Relaxed structures: AuAg9In2

In AuAg9In2, a fraction x of the In atoms was replaced by Bi. Every composition used one cell of 12 atoms with 2 of these sites, and the atoms and the lattice relaxed.

AuAg9InBi (Amm2), relaxed in PBEsol (VASP):
{"group": "Amm2", "cell": {"a": 4.094, "b": 5.937, "c": 17.8}, "sites": [["Ag", "2a", 0, 0, 0.004], ["Ag", "2a", 0, 0, 0.3349], ["Ag", "2a", 0, 0, 0.6617], ["Ag", "4e", 0.5, 0.2398, 0.4223], ["Ag", "4e", 0.5, 0.2434, 0.2454], ["Ag", "4e", 0.5, 0.2452, 0.5819], ["Au", "2a", 0, 0, 0.5004], ["Bi", "2a", 0, 0, 0.8354], ["In", "2a", 0, 0, 0.1643]]}

AuAg9Bi2 (Cmmm), relaxed in PBEsol (VASP):
{"group": "Cmmm", "cell": {"a": 5.95, "b": 17.895, "c": 4.202}, "sites": [["Ag", "2a", 0, 0, 0], ["Ag", "4f", 0.25, 0.25, 0.5], ["Ag", "4i", 0, 0.3389, 0], ["Ag", "8q", 0.2381, 0.4218, 0.5], ["Au", "2b", 0, 0.5, 0], ["Bi", "4i", 0, 0.1648, 0]]}
